Computed properties of CuAg3Br4Cl4 (C2/m)

CuAg3Br4Cl4 was modelled from AgBrCl (P2/m) by replacing 25% of the Ag by Cu in an ordered pattern. Relaxed with rVV10 (VASP) in place of rVV10 (our DFT code), this cell has proportions that differ by 2%, so its geometry is uncertain.

rVV10: plane-wave DFT (our DFT code), gave the structure
HSE06+D3(BJ): hybrid DFT (our DFT code), relaxed for itself

Computing times, on virtual CPUs of a shared AMD EPYC server
Method | k-points | One run
rVV10 (our DFT code) | 5×5×5 | 73 s on 2 CPUs
HSE06+D3(BJ) (our DFT code) | 5×5×5 | 1.7 min on 12 CPUs
PBEsol+DMFT (w2dynamics) | 6×6×6 | not given
One run is the wall time to compute the 12-atom cell from scratch, at fixed geometry with those k-points, plus any analysis of its bands, orbitals and charges, which differs between methods. DMFT's k-points and times are for primitive cells, which can have fewer atoms, and one run covers its bands and all the iterations of its loop.

The formation energy's elemental references include the Br2 molecule. HSE06+D3(BJ) (our DFT code): In tests on layered crystals, this functional made a layer's own lattice about 1% too small, and put the layers about 3% too close. HSE06+D3(BJ) tends to make a metal's bands too wide and its moments too large, so a GGA is often nearer to measurement. The density of states is a broadened average over interpolated bands, and can be 20% or more from the value at the Fermi level itself. Bulk CuAg3Br4Cl4 was computed with parallel spins. At its relaxed geometry under rVV10, the lower of two antiparallel starts ends within 15 meV per magnetic atom, so the true order is left open. The geometry comes from the rVV10 functional, which tends to make lattice constants too large, by up to about 3%.

Method | Formation energy (eV/atom) | Spin moment per atom (μB) | Volume per atom (Å³) | Density of states within 0.4 eV of E_F (states/eV per atom)
rVV10 | −0.551 | 0.07 | 25.92 | 0.58
HSE06+D3(BJ) | n/a | 0.18 | n/a | 0.27

It has no band gap in rVV10, and the states at the Fermi level are mainly Br p, Cl p and Ag d. It has none in HSE06+D3(BJ) either. In VASP, rVV10 converged to another spin state. Local-orbital LDA in the program SIESTA disagrees on the density of states within 0.4 eV of E_F, giving 0.80 states/eV per atom. r2SCAN-L in the program VASP has no result, as it failed a test of convergence. OFR2 in the program VASP has no result, as it failed a test of convergence. Dynamical mean-field theory (PBEsol+DMFT in w2dynamics; U = 9.4 eV and J = 0.98 eV on Cu d; a static U of 3 eV on Br p and 4 eV on Cl p) describes the paramagnet at 600 K. Such results depend on U and J, and some true Mott insulators stay metals. The paramagnet is a Fermi liquid. It has a mass enhancement of 1.0 and no large unscreened d moment.

At 0 K, rVV10 finds no imaginary vibration at the zone centre.

{"space_group": "C2/m (No. 12)", "abc_angstrom": [13.732, 7.286, 7.28], "angles": [90, 121.32, 90], "sites": [["Cl", "8j", 0.1164, 0.2256, 0.2356], ["Br", "4i", 0.1442, 0, 0.7669], ["Br", "4i", 0.3624, 0, 0.2414], ["Cu", "2a", 0, 0, 0], ["Ag", "2b", 0, 0.5, 0], ["Ag", "4h", 0, 0.2447, 0.5]]}